Computed properties of ReSeS (P2/m)

ReSeS was derived from PtS2 (R-3m) by replacing 50% of the S by Se in an ordered pattern, then replacing Pt by Re.

We optimised the atoms and lattice with plane-wave r2SCAN+rVV10 in our DFT code, keeping the symmetry. For comparison we relaxed it with rVV10 (our DFT code).

Computing times, on virtual CPUs of a shared AMD EPYC server
Method | k-points | One run
r2SCAN+rVV10 (our DFT code) | 9×5×3 | 76 s on 1 CPU
rVV10 (our DFT code) | 9×5×3 | 72 s on 1 CPU
r2SCAN (our DFT code) | 9×5×3 | 53 s on 1 CPU
SCAN+rVV10 (VASP) | 9×5×3 | not given
HSE06 (our DFT code) | 5×3×2 | 67 s on 2 CPUs
HSE12s (our DFT code) | 5×3×2 | 68 s on 2 CPUs
One run is the wall time to compute the 12-atom cell from scratch, at fixed geometry with those k-points, plus any analysis of its bands, orbitals and charges, which differs between methods.

The cell's proportions changed by 32% as it relaxed. A machine-learned potential finds that this structure, once disturbed, distorts and gains at least 57 meV per atom. The formation energy's elemental references include the S8 molecule. The density of states is a broadened average over interpolated bands, and can be 20% or more from the value at the Fermi level itself.

Property | r2SCAN+rVV10 | rVV10
Formation energy (eV/atom) | −0.486 | −0.387
Volume per atom (Å³) | 19.50 | 20.07
Bulk modulus (GPa) | n/a | 55
Density of states within 0.4 eV of E_F (states/eV per atom) | 0.32 | 0.38
Shear modulus (GPa) | n/a | 28
Highest phonon at Γ (cm⁻¹) | 436 | 411

It has no band gap in r2SCAN+rVV10, and the states at the Fermi level are mainly Re d.

At 0 K, r2SCAN+rVV10 finds no imaginary vibration at the zone centre.

Monoclinic, P2/m (No. 10), with a = 5.776 Å, b = 3.207 Å, c = 12.685 Å, β = 95.2°
Se 2m (0.241, 0, 0.6040), 2m (0.362, 0, 0.1363)
S 2n (0.253, 1/2, 0.3466), 2n (0.858, 1/2, 0.1192)
Re 2m (0.006, 0, 0.2478), 2n (0.612, 1/2, 0.2531)